TaNbMo2As4 (Pm)

This crystal was built from NbMoAs2 (P21/m; itself made from MoAs by substitution) by making a 1 + 1 superlattice of Nb and Ta (010) planes (on the ordered crystal's own axes).

VASP relaxed the cell in PBE, with PBE PAW potentials (As, Nb_sv, Mo_sv, Ta_pv), a 450 eV cutoff, Gaussian smearing of 0.1 eV. A copy was also relaxed with the machine-learned potential PET-MAD-S 1.6.

Computing times, on virtual CPUs of a shared server
Method | k-points | One run
PBE (VASP) | 11×6×6 | 3.4 min on 2 CPUs
TPSS (VASP) | 11×6×6 | 3.5 min on 6 CPUs
PET-MAD-S 1.6 | n/a | under 1 s on 1 CPU
One run is the wall time to compute the 8-atom cell from scratch, at fixed geometry with those k-points, plus any analysis of its bands, orbitals and charges, which differs between methods.

The density of states is a broadened average over interpolated bands, and can be 20% or more from the value at the Fermi level itself. The k-mesh alone can make changes of about 3% in the density of states, so its trend here is hardly resolved.

The crystal is monoclinic (Pm). Its primitive cell in POSCAR format:
TaNbMo2As4
1.0
0 0 -3.4554
0.0716 -6.1174 0
-6.5292 0 0
As Ta Nb Mo
4 1 1 2
Direct
0.75 0.2983 0.9252
0.25 0.7013 0.0749
0.75 0.8158 0.5666
0.25 0.1837 0.4335
0.75 0.4878 0.314
0.25 0.5122 0.6848
0.75 0.9958 0.1855
0.25 0.0051 0.8154

Method | Formation energy (eV/atom) | Volume per atom (Å³) | Bulk modulus (GPa) | Density of states within 0.4 eV of E_F (states/eV per atom)
PBE | −0.382 | 17.25 | n/a | 0.56
PET-MAD-S 1.6 | −0.460 | 17.13 | 140 | n/a

It has no band gap in PBE, and the states at the Fermi level are mainly Mo d and Nb d.

At 0 K, PET-MAD-S 1.6 finds no imaginary vibration in a supercell of 16 atoms.